Relaxed structures: V5Mn6Si

In V5Mn6Si, every Mn atom was replaced by Fe, Co or Re. Each began in the structure of V5Mn6Si, and the atoms and the lattice relaxed within its symmetry.

V5Mn6Si (Cmmm), spin-polarized, relaxed in PBEsol (GPAW):
{"group": "Cmmm", "cell": {"a": 4.009, "b": 12.027, "c": 5.669}, "sites": [["Mn", "4l", 0, 0.5, 0.2477], ["Mn", "8n", 0, 0.1676, 0.2499], ["Si", "2d", 0, 0, 0.5], ["V", "2a", 0, 0, 0], ["V", "4i", 0, 0.3328, 0], ["V", "4j", 0, 0.337, 0.5]]}

V5Co6Si (Cmmm), spin-polarized, relaxed in PBEsol (GPAW):
{"group": "Cmmm", "cell": {"a": 4.008, "b": 12.051, "c": 5.732}, "sites": [["Co", "4l", 0, 0.5, 0.2548], ["Co", "8n", 0, 0.1624, 0.257], ["Si", "2d", 0, 0, 0.5], ["V", "2a", 0, 0, 0], ["V", "4i", 0, 0.3286, 0], ["V", "4j", 0, 0.3333, 0.5]]}

V5Re6Si (Cmmm), relaxed in PBEsol (GPAW):
{"group": "Cmmm", "cell": {"a": 4.246, "b": 12.733, "c": 6.006}, "sites": [["Re", "4l", 0, 0.5, 0.2493], ["Re", "8n", 0, 0.1673, 0.2496], ["Si", "2d", 0, 0, 0.5], ["V", "2a", 0, 0, 0], ["V", "4i", 0, 0.3334, 0], ["V", "4j", 0, 0.3344, 0.5]]}

V5Re6Si (Cmmm), held on the lattice of V5Mn6Si, relaxed in r2SCAN (VASP):
{"group": "Cmmm", "cell": {"a": 4.211, "b": 12.64, "c": 5.966}, "sites": [["Re", "4l", 0, 0.5, 0.249], ["Re", "8n", 0, 0.1674, 0.2497], ["Si", "2d", 0, 0, 0.5], ["V", "2a", 0, 0, 0], ["V", "4i", 0, 0.3333, 0], ["V", "4j", 0, 0.3351, 0.5]]}

V5Re6Si (Cmmm), held on the lattice of V5Mn6Si, relaxed in PBEsol (GPAW):
{"group": "Cmmm", "cell": {"a": 4.009, "b": 12.027, "c": 5.669}, "sites": [["Re", "4l", 0, 0.5, 0.2501], ["Re", "8n", 0, 0.167, 0.2502], ["Si", "2d", 0, 0, 0.5], ["V", "2a", 0, 0, 0], ["V", "4i", 0, 0.3339, 0], ["V", "4j", 0, 0.3343, 0.5]]}
